Relaxed structures: VP

Films of VP were cut with (100) or (110) faces. Each has the bulk's composition, and bare surfaces. The in-plane lattice was held at the bulk's, and all atoms relaxed.

VP (I41md), relaxed in r2SCAN+rVV10:
{"group": "I4_1md", "cell": {"a": 3.151, "c": 10.55}, "sites": [["P", "4a", 0, 0, 0.5819], ["V", "4a", 0, 0, 0.9999]]}

The (100) surface of VP (I41md), 14.1 Å film, relaxed in r2SCAN:
36
Lattice="10.5822 0 0 0 3.1557 0 0 0 25.547" pbc="T T F"
P 0.932 1.578 6.418
P 3.734 0 6.526
V 7.681 0 6.583
V 5.452 1.578 6.562
V 0.032 0 7.986
V 2.656 1.578 7.954
P 8.756 1.578 7.966
P 6.095 0 8.148
P 3.468 0 9.621
V 7.934 0 9.627
P 0.866 1.578 9.584
V 5.244 1.578 9.677
V 0.006 0 11.173
P 6.16 0 11.215
V 2.618 1.578 11.19
P 8.808 1.578 11.188
P 3.496 0 12.774
V 7.94 0 12.774
P 0.85 1.578 12.774
V 5.271 1.578 12.774
P 6.16 0 14.332
V 0.006 0 14.374
V 2.618 1.578 14.357
P 8.808 1.578 14.359
P 3.468 0 15.926
V 7.934 0 15.92
V 5.244 1.578 15.87
P 0.866 1.578 15.963
P 6.095 0 17.399
V 0.032 0 17.561
V 2.656 1.578 17.593
P 8.756 1.578 17.581
P 3.734 0 19.021
V 7.681 0 18.964
V 5.452 1.578 18.985
P 0.932 1.578 19.129

The (100) surface of VP (I41md), 14.1 Å film, relaxed in PBEsol:
36
Lattice="10.4578 0 0 0 3.1368 0 0 0 25.547" pbc="T T F"
P 0.913 1.568 6.432
P 3.666 0 6.574
V 7.642 0 6.614
V 5.378 1.568 6.591
V 0.033 0 8.024
V 2.617 1.568 7.999
P 8.664 1.568 8.016
P 6.029 0 8.156
P 3.424 0 9.64
V 7.844 0 9.643
P 0.848 1.568 9.605
V 5.19 1.568 9.682
V 0.003 0 11.185
P 6.082 0 11.219
V 2.59 1.568 11.2
P 8.694 1.568 11.199
P 3.451 0 12.774
V 7.847 0 12.774
P 0.832 1.568 12.774
V 5.214 1.568 12.774
P 6.082 0 14.328
V 2.59 1.568 14.347
P 8.694 1.568 14.348
V 0.003 0 14.362
P 3.424 0 15.907
V 7.844 0 15.904
P 0.848 1.568 15.942
V 5.19 1.568 15.865
P 6.029 0 17.391
V 0.033 0 17.523
V 2.617 1.568 17.548
P 8.664 1.568 17.531
V 7.642 0 18.933
P 3.666 0 18.973
V 5.378 1.568 18.956
P 0.913 1.568 19.115

The (100) surface of VP (I41md), 14.1 Å film, relaxed in r2SCAN+rVV10:
36
Lattice="10.5503 0 0 0 3.1505 0 0 0 25.547" pbc="T T F"
P 0.921 1.575 6.421
P 3.718 0 6.529
V 7.666 0 6.588
V 5.436 1.575 6.565
V 0.032 0 7.996
V 2.646 1.575 7.96
P 8.732 1.575 7.978
P 6.078 0 8.15
P 3.457 0 9.623
V 7.911 0 9.631
P 0.863 1.575 9.59
V 5.23 1.575 9.679
V 0.006 0 11.176
P 6.14 0 11.216
V 2.612 1.575 11.192
P 8.78 1.575 11.191
P 3.485 0 12.774
V 7.916 0 12.774
P 0.847 1.575 12.774
V 5.256 1.575 12.774
P 6.14 0 14.331
V 0.006 0 14.371
V 2.612 1.575 14.355
P 8.78 1.575 14.356
P 3.457 0 15.924
V 7.911 0 15.916
V 5.23 1.575 15.868
P 0.863 1.575 15.957
P 6.078 0 17.397
V 0.032 0 17.551
V 2.646 1.575 17.587
P 8.732 1.575 17.569
P 3.718 0 19.018
V 7.666 0 18.96
V 5.436 1.575 18.982
P 0.921 1.575 19.126

The (110) surface of VP (I41md), 13.3 Å film, relaxed in r2SCAN:
24
Lattice="4.4628 0 0 -2.2314 5.2911 0 0 0 25.1991" pbc="T T F"
P -1.092 3.578 6.394
V 1.1 2.742 6.659
P 0.011 0.771 7.368
V 0.007 5.245 7.685
V 3.336 2.64 8.669
P 1.086 3.496 8.764
V 0.006 0.01 9.776
P 2.244 0.879 9.82
V 1.119 2.63 10.947
P -1.11 3.518 10.921
P -0.007 0.855 12.021
V -0.006 5.286 12.052
V 3.341 2.64 13.147
P 1.109 3.501 13.179
P 2.237 0.872 14.279
V 2.235 5.276 14.252
V 1.121 2.656 15.424
P -1.103 3.524 15.379
P -0.03 0.85 16.435
V -0.011 5.285 16.53
V 3.354 2.599 17.514
P 1.127 3.417 17.831
V -0.015 0.096 18.54
P 2.255 0.932 18.805

The (110) surface of VP (I41md), 13.3 Å film, relaxed in PBEsol:
24
Lattice="4.4362 0 0 -2.2181 5.2289 0 0 0 25.1991" pbc="T T F"
P -1.135 3.553 6.461
V 1.076 2.703 6.675
P 0.015 0.746 7.387
V 0.011 5.199 7.709
V 3.322 2.608 8.701
P 1.085 3.452 8.779
V 0.018 0.009 9.788
P 2.236 0.862 9.841
P -1.097 3.473 10.926
V 1.122 2.606 10.959
P -0.001 0.84 12.024
V 0.003 5.225 12.056
V -1.106 2.611 13.143
P 1.108 3.455 13.175
V -2.205 5.22 14.24
P 2.23 0.858 14.273
V 1.127 2.624 15.411
P -1.091 3.477 15.358
P -0.024 0.838 16.42
V -0.005 5.223 16.498
V 3.338 2.585 17.491
P 1.124 3.361 17.812
V -0.033 0.088 18.524
P 2.192 0.939 18.738

The (110) surface of VP (I41md), 13.3 Å film, relaxed in r2SCAN+rVV10:
24
Lattice="4.4555 0 0 -2.2277 5.2751 0 0 0 25.1991" pbc="T T F"
P -1.092 3.57 6.399
V 1.102 2.735 6.664
P 0.012 0.767 7.373
V 0.008 5.231 7.691
V 3.329 2.632 8.674
P 1.084 3.483 8.77
V 0.005 0.01 9.779
P 2.24 0.875 9.825
P -1.108 3.506 10.922
V 1.117 2.623 10.95
P -0.007 0.851 12.021
V -0.006 5.27 12.053
V 3.335 2.633 13.146
P 1.107 3.489 13.178
V 2.231 5.261 14.249
P 2.233 0.869 14.277
V 1.119 2.648 15.42
P -1.102 3.512 15.374
P -0.03 0.846 16.429
V -0.013 5.27 16.525
V 3.35 2.594 17.508
P 1.126 3.404 17.827
V -0.012 0.097 18.535
P 2.25 0.932 18.8
